Relaxed structures: NaLi2F3

A uniaxial stress strained NaLi2F3 along [001]. Positive strain is tensile. The atoms and the rest of the lattice relaxed, so that the only stress is the imposed one.

NaLi2F3 (I4/mmm), -2% uniaxial strain along [001], relaxed in PBE (VASP):
{"group": "I4/mmm", "cell": {"a": 3.113, "c": 12.502}, "sites": [["F", "2b", 0, 0, 0.5], ["F", "4e", 0, 0, 0.1759], ["Li", "4e", 0, 0, 0.3276], ["Na", "2a", 0, 0, 0]]}

NaLi2F3 (I4/mmm), -1% uniaxial strain along [001], relaxed in PBE (VASP):
{"group": "I4/mmm", "cell": {"a": 3.104, "c": 12.629}, "sites": [["F", "2b", 0, 0, 0.5], ["F", "4e", 0, 0, 0.1759], ["Li", "4e", 0, 0, 0.327], ["Na", "2a", 0, 0, 0]]}

NaLi2F3 (I4/mmm), +1% uniaxial strain along [001], relaxed in PBE (VASP):
{"group": "I4/mmm", "cell": {"a": 3.088, "c": 12.884}, "sites": [["F", "2b", 0, 0, 0.5], ["F", "4e", 0, 0, 0.1758], ["Li", "4e", 0, 0, 0.3259], ["Na", "2a", 0, 0, 0]]}

NaLi2F3 (I4/mmm), +2% uniaxial strain along [001], relaxed in PBE (VASP):
{"group": "I4/mmm", "cell": {"a": 3.081, "c": 13.012}, "sites": [["F", "2b", 0, 0, 0.5], ["F", "4e", 0, 0, 0.1759], ["Li", "4e", 0, 0, 0.3254], ["Na", "2a", 0, 0, 0]]}

NaLi2F3 (I4/mmm), +2% uniaxial strain along [001], other dimensions held, relaxed in PBE (VASP):
{"group": "I4/mmm", "cell": {"a": 3.096, "c": 13.012}, "sites": [["F", "2b", 0, 0, 0.5], ["F", "4e", 0, 0, 0.176], ["Li", "4e", 0, 0, 0.3253], ["Na", "2a", 0, 0, 0]]}
